Gd4Fe3CoSi4 (I-42m)

Gd4Fe3CoSi4 was derived from GdMnSi (P4/nmm) by replacing 75% of the Mn by Fe in an ordered pattern, then replacing Mn by Co.

Method
We optimised the atoms and lattice with plane-wave PBEsol in VASP, keeping the symmetry. For comparison we relaxed it with the machine-learned potential PET-OMat-S.

Computing times, on virtual CPUs of a shared Intel Xeon server
Method | k-points | One run
PBEsol (VASP) | 6×6×6 | 6.4 min on 16 CPUs
PET-OMat-S | n/a | under 1 s on 1 CPU
One run is the wall time to compute the 12-atom cell from scratch, at fixed geometry with those k-points, plus any analysis of its bands, orbitals and charges, which differs between methods.

PBEsol: Without U the 4f levels lie too near the Fermi level. The density of states is a broadened average over interpolated bands, and can be 20% or more from the value at the Fermi level itself. The spins were started parallel, and another order may lie lower.

Properties
Property | PBEsol | PET-OMat-S
Formation energy (eV/atom) | −0.730 | −0.649
Spin moment per atom (μB) | 2.41 | n/a
Volume per atom (Å³) | 17.31 | 18.26
Bulk modulus (GPa) | n/a | 57
Density of states within 0.4 eV of E_F (states/eV per atom) | 0.84 | n/a

It has no band gap in PBEsol. MS1 in the program VASP has no result, as it failed a test of convergence.

Stability
At 0 K, PET-OMat-S finds no imaginary vibration in a supercell of 48 atoms.

Structure
The crystal is tetragonal, I-42m (No. 121), with a = 5.613 Å, c = 13.182 Å. Its sites are Si 8i (0.251, 0.251, 0.4111); Fe 4c (0, 1/2, 0), 2a (0, 0, 0); Co 2b (0, 0, 1/2); Gd 8i (0.250, 0.250, 0.1588).